Relaxed structures: Bi2Sb2Te3

One point defect at a time was put into Bi2Sb2Te3: Sb vacancy; Te-on-Sb antisite. The perfect cell has 28 atoms. Its lattice was held, and the atoms relaxed.

Bi2Sb2Te3 (R-3m), relaxed in r2SCAN (our DFT code):
{"group": "R-3m", "cell": {"a": 4.392, "c": 43.257}, "sites": [["Bi", "6c", 0, 0, 0.1473], ["Sb", "6c", 0, 0, 0.2884], ["Te", "3a", 0, 0, 0], ["Te", "6c", 0, 0, 0.4166]]}

Bi2Sb2Te3 (R-3m), relaxed in PBEsol (our DFT code):
{"group": "R-3m", "cell": {"a": 4.37, "c": 40.963}, "sites": [["Bi", "6c", 0, 0, 0.1458], ["Sb", "6c", 0, 0, 0.2869], ["Te", "3a", 0, 0, 0], ["Te", "6c", 0, 0, 0.4204]]}

Bi2Sb2Te3 (R-3m), relaxed in rev-vdW-DF2 (CP2K):
{"group": "R-3m", "cell": {"a": 4.465, "c": 42.482}, "sites": [["Bi", "6c", 0, 0, 0.1466], ["Sb", "6c", 0, 0, 0.2872], ["Te", "3a", 0, 0, 0], ["Te", "6c", 0, 0, 0.4192]]}

A neutral Sb vacancy in Bi2Sb2Te3 (R-3m), 28-atom cell, relaxed in r2SCAN (our DFT code):
{"group": "R3m", "cell": {"a": 8.784, "c": 43.257}, "sites": [["Bi", "3a", 0, 0, 0.3595], ["Bi", "3a", 0, 0, 0.6451], ["Bi", "9b", 0.0038, 0.5019, 0.3525], ["Bi", "9b", 0.1714, 0.3428, 0.983], ["Sb", "3a", 0, 0, 0.2049], ["Sb", "9b", 0.0013, 0.5006, 0.2128], ["Sb", "9b", 0.1712, 0.3425, 0.1188], ["Te", "3a", 0, 0, 0.0811], ["Te", "3a", 0, 0, 0.4999], ["Te", "3a", 0, 0, 0.9189], ["Te", "9b", 0.002, 0.501, 0.0827], ["Te", "9b", 0.1683, 0.3366, 0.2509], ["Te", "9b", 0.1684, 0.3367, 0.8339]]}

A neutral Sb vacancy in Bi2Sb2Te3 (R-3m), 28-atom cell, relaxed in PBEsol (our DFT code):
{"group": "R3m", "cell": {"a": 8.74, "c": 40.963}, "sites": [["Bi", "3a", 0, 0, 0.3561], ["Bi", "3a", 0, 0, 0.6391], ["Bi", "9b", 0.0094, 0.5047, 0.3528], ["Bi", "9b", 0.1674, 0.3349, 0.9794], ["Sb", "3a", 0, 0, 0.7926], ["Sb", "9b", 0.0011, 0.5005, 0.7867], ["Sb", "9b", 0.0054, 0.5027, 0.2147], ["Te", "3a", 0, 0, 0.0774], ["Te", "3a", 0, 0, 0.4997], ["Te", "3a", 0, 0, 0.9217], ["Te", "9b", 0.001, 0.5005, 0.0798], ["Te", "9b", 0.001, 0.5005, 0.5004], ["Te", "9b", 0.0017, 0.5008, 0.9196]]}

A neutral Sb vacancy in Bi2Sb2Te3 (R-3m), 28-atom cell, relaxed in rev-vdW-DF2 (CP2K):
{"group": "R3m", "cell": {"a": 8.929, "c": 42.482}, "sites": [["Bi", "3a", 0, 0, 0.356], ["Bi", "3a", 0, 0, 0.6384], ["Bi", "9b", 0.0115, 0.5057, 0.3515], ["Bi", "9b", 0.1679, 0.3358, 0.9806], ["Sb", "3a", 0, 0, 0.7946], ["Sb", "9b", 0.006, 0.503, 0.2148], ["Sb", "9b", 0.1667, 0.3334, 0.1197], ["Te", "3a", 0, 0, 0.0783], ["Te", "3a", 0, 0, 0.4997], ["Te", "3a", 0, 0, 0.9209], ["Te", "9b", 0.0001, 0.5001, 0.0808], ["Te", "9b", 0.0041, 0.502, 0.9185], ["Te", "9b", 0.1668, 0.3336, 0.8338]]}

A neutral Te-on-Sb antisite in Bi2Sb2Te3 (R-3m), 28-atom cell, relaxed in r2SCAN (our DFT code):
{"group": "R3m", "cell": {"a": 8.784, "c": 43.257}, "sites": [["Bi", "3a", 0, 0, 0.3544], ["Bi", "3a", 0, 0, 0.6469], ["Bi", "9b", 0.0012, 0.5006, 0.353], ["Bi", "9b", 0.1669, 0.3337, 0.9814], ["Sb", "3a", 0, 0, 0.209], ["Sb", "9b", 0.0005, 0.5003, 0.7888], ["Sb", "9b", 0.0023, 0.5012, 0.2125], ["Te", "3a", 0, 0, 0.0834], ["Te", "3a", 0, 0, 0.5005], ["Te", "3a", 0, 0, 0.7859], ["Te", "3a", 0, 0, 0.9176], ["Te", "9b", 0.0116, 0.5058, 0.0825], ["Te", "9b", 0.1674, 0.3348, 0.2497], ["Te", "9b", 0.1676, 0.3352, 0.8329]]}

A neutral Te-on-Sb antisite in Bi2Sb2Te3 (R-3m), 28-atom cell, relaxed in PBEsol (our DFT code):
{"group": "R3m", "cell": {"a": 8.74, "c": 40.963}, "sites": [["Bi", "3a", 0, 0, 0.3546], ["Bi", "3a", 0, 0, 0.6443], ["Bi", "9b", 0.1667, 0.3335, 0.9791], ["Bi", "9b", 0.1669, 0.3338, 0.6873], ["Sb", "3a", 0, 0, 0.7879], ["Sb", "9b", 0.1668, 0.3335, 0.5462], ["Sb", "9b", 0.1673, 0.3347, 0.1198], ["Te", "3a", 0, 0, 0.0788], ["Te", "3a", 0, 0, 0.2145], ["Te", "3a", 0, 0, 0.4998], ["Te", "3a", 0, 0, 0.9205], ["Te", "9b", 0.0014, 0.5007, 0.0796], ["Te", "9b", 0.0016, 0.5008, 0.5], ["Te", "9b", 0.171, 0.342, 0.2545]]}

A neutral Te-on-Sb antisite in Bi2Sb2Te3 (R-3m), 28-atom cell, relaxed in rev-vdW-DF2 (CP2K):
{"group": "R3m", "cell": {"a": 8.929, "c": 42.482}, "sites": [["Bi", "3a", 0, 0, 0.3537], ["Bi", "3a", 0, 0, 0.6452], ["Bi", "9b", 0.1669, 0.3338, 0.9798], ["Bi", "9b", 0.167, 0.334, 0.6862], ["Sb", "3a", 0, 0, 0.7885], ["Sb", "9b", 0.1667, 0.3334, 0.546], ["Sb", "9b", 0.1674, 0.3348, 0.12], ["Te", "3a", 0, 0, 0.0801], ["Te", "3a", 0, 0, 0.2141], ["Te", "3a", 0, 0, 0.4998], ["Te", "3a", 0, 0, 0.9194], ["Te", "9b", 0.0012, 0.5006, 0.0808], ["Te", "9b", 0.0016, 0.5008, 0.5002], ["Te", "9b", 0.171, 0.342, 0.2534]]}
